Relaxed structures: Ge3N4

One point defect at a time was put into Ge3N4: N vacancy (site 2 of 2); Ge vacancy; Ge interstitial. The perfect cell has 28 atoms. Its lattice was held, and the atoms relaxed.

A neutral Ge interstitial in Ge3N4 (P63/m), 28-atom cell, spin-polarized, relaxed in PBEsol (GPAW):
{"group": "P3", "cell": {"a": 8.094, "c": 6.196}, "sites": [["Ge", "1c", "2/3", "1/3", 0.5361], ["Ge", "3d", 0.0739, 0.5735, 0.9086], ["Ge", "3d", 0.076, 0.5764, 0.4055], ["Ge", "3d", 0.2574, 0.0903, 0.6672], ["Ge", "3d", 0.2595, 0.0932, 0.1641], ["N", "1a", 0, 0, 0.1684], ["N", "1a", 0, 0, 0.6691], ["N", "1b", "1/3", "2/3", 0.4035], ["N", "1b", "1/3", "2/3", 0.9043], ["N", "3d", 0.0007, 0.6455, 0.1573], ["N", "3d", 0.0008, 0.6453, 0.6565], ["N", "3d", 0.3326, 0.0214, 0.4161], ["N", "3d", 0.3328, 0.0214, 0.9153]]}
